Relaxed structures: K3Bi

Films of K3Bi with (0001) faces were cut to different thicknesses. Each has the bulk's composition, and bare surfaces. The in-plane lattice was held at the bulk's, and all atoms relaxed.

K3Bi (P63/mmc), relaxed in HSE06:
{"group": "P6_3/mmc", "cell": {"a": 6.189, "c": 10.995}, "sites": [["Bi", "2c", "1/3", "2/3", 0.25], ["K", "2b", 0, 0, 0.25], ["K", "4f", "1/3", "2/3", 0.5816]]}

The (0001) surface of K3Bi (P63/mmc), 5.4 Å film, relaxed in HSE06:
4
Lattice="6.1891 0 0 -3.0945 5.3599 0 0 0 16.6673" pbc="T T F"
K 0 3.573 6.501
K 0 0 8.334
Bi 3.095 1.787 8.334
K 0 3.573 10.166

The (0001) surface of K3Bi (P63/mmc), 5.4 Å film, relaxed in PBEsol:
4
Lattice="6.1206 0 0 -3.0603 5.3006 0 0 0 16.6673" pbc="T T F"
K 0 3.534 6.511
K 0 0 8.334
Bi 3.06 1.767 8.334
K 0 3.534 10.156

The (0001) surface of K3Bi (P63/mmc), 5.4 Å film, relaxed in r2SCAN:
4
Lattice="6.1744 0 0 -3.0872 5.3472 0 0 0 16.6673" pbc="T T F"
K 0 3.565 6.506
K 0 0 8.334
Bi 3.087 1.782 8.334
K 0 3.565 10.161

The (0001) surface of K3Bi (P63/mmc), 10.9 Å film, relaxed in HSE06:
8
Lattice="6.1891 0 0 -3.0945 5.3599 0 0 0 22.1045" pbc="T T F"
K 0 3.573 6.521
Bi 3.095 1.787 8.231
K 0 0 8.326
K 0 3.573 10.204
K 3.095 1.787 11.901
K 0 0 13.779
Bi 0 3.573 13.873
K 3.095 1.787 15.583

The (0001) surface of K3Bi (P63/mmc), 10.9 Å film, relaxed in PBEsol:
8
Lattice="6.1206 0 0 -3.0603 5.3006 0 0 0 22.1045" pbc="T T F"
K 0 3.534 6.558
Bi 3.06 1.767 8.267
K 0 0 8.384
K 0 3.534 10.211
K 3.06 1.767 11.893
K 0 0 13.721
Bi 0 3.534 13.837
K 3.06 1.767 15.546

The (0001) surface of K3Bi (P63/mmc), 10.9 Å film, relaxed in r2SCAN:
8
Lattice="6.1744 0 0 -3.0872 5.3472 0 0 0 22.1045" pbc="T T F"
K 0 3.565 6.529
K 0 0 8.338
Bi 3.087 1.782 8.254
K 0 3.565 10.193
K 3.087 1.782 11.911
K 0 0 13.767
Bi 0 3.565 13.85
K 3.087 1.782 15.576

The (0001) surface of K3Bi (P63/mmc), 16.3 Å film, relaxed in HSE06:
12
Lattice="6.1891 0 0 -3.0945 5.3599 0 0 0 27.5416" pbc="T T F"
K 0 3.573 6.481
Bi 3.095 1.787 8.207
K 0 0 8.298
K 0 3.573 10.148
K 3.095 1.787 11.903
K 0 0 13.771
Bi 0 3.573 13.771
K 3.095 1.787 15.638
K 0 3.573 17.394
K 0 0 19.244
Bi 3.095 1.787 19.335
K 0 3.573 21.061

The (0001) surface of K3Bi (P63/mmc), 16.3 Å film, relaxed in PBEsol:
12
Lattice="6.1206 0 0 -3.0603 5.3006 0 0 0 27.5416" pbc="T T F"
K 0 3.534 6.55
Bi 3.06 1.767 8.274
K 0 0 8.39
K 0 3.534 10.188
K 3.06 1.767 11.924
K 0 0 13.771
Bi 0 3.534 13.771
K 3.06 1.767 15.618
K 0 3.534 17.353
K 0 0 19.152
Bi 3.06 1.767 19.268
K 0 3.534 20.991

The (0001) surface of K3Bi (P63/mmc), 16.3 Å film, relaxed in r2SCAN:
12
Lattice="6.1744 0 0 -3.0872 5.3472 0 0 0 27.5416" pbc="T T F"
K 0 3.565 6.5
Bi 3.087 1.782 8.239
K 0 0 8.321
K 0 3.565 10.15
K 3.087 1.782 11.919
K 0 0 13.771
Bi 0 3.565 13.771
K 3.087 1.782 15.623
K 0 3.565 17.392
K 0 0 19.221
Bi 3.087 1.782 19.303
K 0 3.565 21.042

The (0001) surface of K3Bi (P63/mmc), 21.7 Å film, relaxed in HSE06:
16
Lattice="6.1891 0 0 -3.0945 5.3599 0 0 0 32.9787" pbc="T T F"
K 0 3.573 6.457
Bi 3.095 1.787 8.179
K 0 0 8.273
K 0 3.573 10.126
K 3.095 1.787 11.87
K 0 0 13.747
Bi 0 3.573 13.749
K 3.095 1.787 15.586
K 0 3.573 17.393
K 0 0 19.231
Bi 3.095 1.787 19.23
K 0 3.573 21.109
K 3.095 1.787 22.853
K 0 0 24.706
Bi 0 3.573 24.799
K 3.095 1.787 26.522

The (0001) surface of K3Bi (P63/mmc), 21.7 Å film, relaxed in PBEsol:
16
Lattice="6.1206 0 0 -3.0603 5.3006 0 0 0 32.9787" pbc="T T F"
K 0 3.534 6.553
Bi 3.06 1.767 8.275
K 0 0 8.391
K 0 3.534 10.193
K 3.06 1.767 11.92
K 0 0 13.777
Bi 0 3.534 13.778
K 3.06 1.767 15.597
K 0 3.534 17.381
K 0 0 19.201
Bi 3.06 1.767 19.201
K 0 3.534 21.059
K 3.06 1.767 22.786
K 0 0 24.588
Bi 0 3.534 24.704
K 3.06 1.767 26.426

The (0001) surface of K3Bi (P63/mmc), 21.7 Å film, relaxed in r2SCAN:
16
Lattice="6.1744 0 0 -3.0872 5.3472 0 0 0 32.9787" pbc="T T F"
K 0 3.565 6.491
Bi 3.087 1.782 8.227
K 0 0 8.313
K 0 3.565 10.14
K 3.087 1.782 11.901
K 0 0 13.762
Bi 0 3.565 13.76
K 3.087 1.782 15.581
K 0 3.565 17.397
K 0 0 19.217
Bi 3.087 1.782 19.219
K 0 3.565 21.078
K 3.087 1.782 22.839
K 0 0 24.666
Bi 0 3.565 24.751
K 3.087 1.782 26.488
